Relaxed structures: Mn

In pure Mn, every Mn atom was replaced by V, Cr, Co or Re. Each began in the structure of Mn, and the atoms and the lattice relaxed within its symmetry.

Mn (P63/mmc), relaxed in PBEsol (VASP):
{"group": "P6_3/mmc", "cell": {"a": 2.454, "c": 7.912}, "sites": [["Mn", "2a", 0, 0, 0], ["Mn", "2c", "1/3", "2/3", 0.25]]}

Mn (P63/mmc), relaxed in MS0 (VASP):
{"group": "P6_3/mmc", "cell": {"a": 2.435, "c": 7.962}, "sites": [["Mn", "2a", 0, 0, 0], ["Mn", "2c", "1/3", "2/3", 0.25]]}

V (P63/mmc), unstable to distortion according to a learned potential, relaxed in PBEsol (VASP):
{"group": "P6_3/mmc", "cell": {"a": 2.593, "c": 9.163}, "sites": [["V", "2a", 0, 0, 0], ["V", "2c", "1/3", "2/3", 0.25]]}

V (P63/mmc), unstable to distortion according to a learned potential, relaxed in MS0 (VASP):
{"group": "P6_3/mmc", "cell": {"a": 2.61, "c": 9.282}, "sites": [["V", "2a", 0, 0, 0], ["V", "2c", "1/3", "2/3", 0.25]]}

Cr (P63/mmc), unstable to distortion according to a learned potential, relaxed in PBEsol (VASP):
{"group": "P6_3/mmc", "cell": {"a": 2.466, "c": 8.694}, "sites": [["Cr", "2a", 0, 0, 0], ["Cr", "2c", "1/3", "2/3", 0.25]]}

Cr (P63/mmc), unstable to distortion according to a learned potential, relaxed in MS0 (VASP):
{"group": "P6_3/mmc", "cell": {"a": 2.439, "c": 8.927}, "sites": [["Cr", "2a", 0, 0, 0], ["Cr", "2c", "1/3", "2/3", 0.25]]}

Co (P63/mmc), spin-polarized, relaxed in MS0 (VASP):
{"group": "P6_3/mmc", "cell": {"a": 2.48, "c": 8.285}, "sites": [["Co", "2a", 0, 0, 0], ["Co", "2c", "1/3", "2/3", 0.25]]}

Re (P63/mmc), relaxed in PBEsol (VASP):
{"group": "P6_3/mmc", "cell": {"a": 2.752, "c": 8.871}, "sites": [["Re", "2a", 0, 0, 0], ["Re", "2c", "1/3", "2/3", 0.25]]}

Re (P63/mmc), relaxed in MS0 (VASP):
{"group": "P6_3/mmc", "cell": {"a": 2.74, "c": 8.836}, "sites": [["Re", "2a", 0, 0, 0], ["Re", "2c", "1/3", "2/3", 0.25]]}
